Relaxed structures: Rh2Ni3

Biaxial strain was applied to Rh2Ni3 in the (001) plane. Positive strain is tensile. Indices refer to the conventional cell of the ordered crystal (Immm). On the cubic axes of the simpler crystal in which Ni and Rh aren't told apart, (001) is of the type {110}. The atoms and the rest of the lattice relaxed, so that the only stress is the imposed one.

Rh2Ni3 (Immm), spin-polarized, relaxed in PBEsol (VASP):
{"group": "Immm", "cell": {"a": 2.601, "b": 3.51, "c": 12.81}, "sites": [["Ni", "2a", 0, 0, 0], ["Ni", "4i", 0, 0, 0.2019], ["Rh", "4i", 0, 0, 0.3984]]}

Rh2Ni3 (Immm), -1.5% biaxial strain in the (001) plane, spin-polarized, relaxed in PBEsol (VASP):
{"group": "Immm", "cell": {"a": 2.562, "b": 3.458, "c": 13.016}, "sites": [["Ni", "2a", 0, 0, 0], ["Ni", "4i", 0, 0, 0.2027], ["Rh", "4i", 0, 0, 0.3984]]}

Rh2Ni3 (Immm), -0.75% biaxial strain in the (001) plane, spin-polarized, relaxed in PBEsol (VASP):
{"group": "Immm", "cell": {"a": 2.582, "b": 3.484, "c": 12.907}, "sites": [["Ni", "2a", 0, 0, 0], ["Ni", "4i", 0, 0, 0.2023], ["Rh", "4i", 0, 0, 0.3984]]}

Rh2Ni3 (Immm), +0.75% biaxial strain in the (001) plane, spin-polarized, relaxed in PBEsol (VASP):
{"group": "Immm", "cell": {"a": 2.621, "b": 3.537, "c": 12.725}, "sites": [["Ni", "2a", 0, 0, 0], ["Ni", "4i", 0, 0, 0.2015], ["Rh", "4i", 0, 0, 0.3984]]}

Rh2Ni3 (Immm), +1.5% biaxial strain in the (001) plane, spin-polarized, relaxed in PBEsol (VASP):
{"group": "Immm", "cell": {"a": 2.64, "b": 3.563, "c": 12.66}, "sites": [["Ni", "2a", 0, 0, 0], ["Ni", "4i", 0, 0, 0.201], ["Rh", "4i", 0, 0, 0.3983]]}

Rh2Ni3 (Immm), +1.5% biaxial strain in the (001) plane, other dimensions held, spin-polarized, relaxed in PBEsol (VASP):
{"group": "Immm", "cell": {"a": 2.64, "b": 3.563, "c": 12.81}, "sites": [["Ni", "2a", 0, 0, 0], ["Ni", "4i", 0, 0, 0.2009], ["Rh", "4i", 0, 0, 0.3981]]}
